Tetragonal GdPt2Sn2 from first principles

The starting structure is that of HoPt2Si2 (P4/nmm), with Ho replaced by Gd, and Si replaced by Sn.

VASP relaxed the atoms and the lattice in PBE+U, with PBE PAW potentials (Sn_d, Gd, Pt), a 520 eV cutoff, Gaussian smearing of 0.1 eV, U = 6 eV on Gd f and 6×6×1 k-points along the computed cell's own vectors. The spins are collinear and spin–orbit coupling is left out, so no moment has an orbital part. An atom's moment is the part within a sphere round it, so the atoms' moments needn't add up to the cell's. In a test, a search of spin orders like the one below ended with antiparallel spins for three in four known antiferromagnets, and with parallel ones for seven in eight ferromagnets.

Computing times, on virtual CPUs of a shared server
Method | k-points | Work | Runs | Total CPU time
PBE+U (VASP) | 6×6×1 | 1 cell of 20 atoms, relaxed | 13 | 22 h
A total includes any relaxation, mostly from another method's geometry, and further runs for band edges, spin states, other properties or references, whose cells and meshes can differ.

A machine-learned potential finds that the relaxed structure, once disturbed, distorts and gains about 20 meV per atom or more. The PBE+U formation energy is against the pure elements, each relaxed by the same method, and has no fitted corrections. In a test on known compounds, such values lay typically 0.05 eV per atom from measured enthalpies, and over 0.18 in one case of ten. It doesn't show whether the crystal is stable against other compounds.

The crystal is tetragonal (P4/nmm). Its 20-atom cell in JSON:
{"lattice_angstrom": [[4.5231, 0.0, 0.0], [0.0, 4.5231, 0.0], [0.0, 0.0, 21.9911]], "species": ["Sn", "Sn", "Sn", "Sn", "Sn", "Sn", "Sn", "Sn", "Gd", "Gd", "Gd", "Gd", "Pt", "Pt", "Pt", "Pt", "Pt", "Pt", "Pt", "Pt"], "fractional": [[0.0, 0.5, 0.0649], [0.5, 0.5, 0.25], [0.5, 0.0, 0.4351], [0.0, 0.0, 0.25], [0.0, 0.5, 0.5649], [0.5, 0.5, 0.75], [0.5, 0.0, 0.9351], [0.0, 0.0, 0.75], [0.0, 0.5, 0.3841], [0.5, 0.0, 0.1159], [0.0, 0.5, 0.8841], [0.5, 0.0, 0.6159], [0.5, 0.0, 0.3176], [0.0, 0.0, 0.0], [0.5, 0.5, 0.0], [0.0, 0.5, 0.1824], [0.5, 0.0, 0.8176], [0.0, 0.0, 0.5], [0.5, 0.5, 0.5], [0.0, 0.5, 0.6824]]}

Spin moments in μB, in the same order of atoms:
PBE+U: 0.00 0.00 0.00 0.00 0.00 0.00 0.00 0.00 6.94 −6.94 −6.94 6.94 −0.02 0.00 0.00 0.02 0.02 0.00 0.00 −0.02

Property | Method and value
Net spin moment of the 20-atom cell | PBE+U gives 0.00 μB
Formation energy | PBE+U gives −0.754 eV/atom
Volume | PBE+U gives 22.50 Å³ per atom

In PBE+U the state given has antiparallel spins that cancel, and no gap or one of under 0.1 eV. Its spins started with sizes of 7 μB on Gd. The cell was doubled to hold this order. The crystal was first relaxed from a start with parallel spins, and two other patterns of signs were then tried at that geometry. The lower lay 8 meV per atom of Gd below the first state, so it was relaxed in its turn and is the one given. The first had parallel spins, with a net moment of 28.61 μB for this cell. So small a difference leaves the true order open. The relaxation kept the symmetry of the atoms and their starting spins. Any distortions of under 0.02 Å were then averaged out.